Relaxed structures: Li2TiSiO5

One point defect at a time was put into Li2TiSiO5: Si vacancy; Li-on-Ti antisite. The perfect cell has 36 atoms. Its lattice was held, and the atoms relaxed.

A neutral Si vacancy in Li2TiSiO5 (P4/nmm), 36-atom cell, spin-polarized, relaxed in PBEsol (VASP):
{"group": "I-42m", "cell": {"a": 9.098, "c": 8.777}, "sites": [["Li", "16j", 0.0079, 0.2432, 0.7515], ["O", "8i", 0.1013, 0.1013, 0.114], ["O", "8i", 0.1049, 0.1049, 0.5649], ["O", "8i", 0.2255, 0.2255, 0.8419], ["O", "16j", 0.1037, 0.3946, 0.607], ["Si", "2a", 0, 0, 0], ["Si", "4c", 0, 0.5, 0], ["Ti", "8i", 0.2464, 0.2464, 0.0361]]}

A neutral Li-on-Ti antisite in Li2TiSiO5 (P4/nmm), 36-atom cell, spin-polarized, relaxed in PBEsol (VASP):
{"group": "I4mm", "cell": {"a": 9.098, "c": 8.777}, "sites": [["Li", "2a", 0, 0, 0.2971], ["Li", "8d", 0, 0.2212, 0.5071], ["Li", "8d", 0, 0.2722, 0.9867], ["O", "2a", 0, 0, 0.0738], ["O", "2a", 0, 0, 0.6152], ["O", "4b", 0, 0.5, 0.3969], ["O", "8c", 0.1464, 0.1464, 0.3608], ["O", "8c", 0.1484, 0.1484, 0.8613], ["O", "16e", 0.1461, 0.3523, 0.6416], ["Si", "8c", 0.2473, 0.2473, 0.2519], ["Ti", "2a", 0, 0, 0.8123], ["Ti", "4b", 0, 0.5, 0.2016]]}
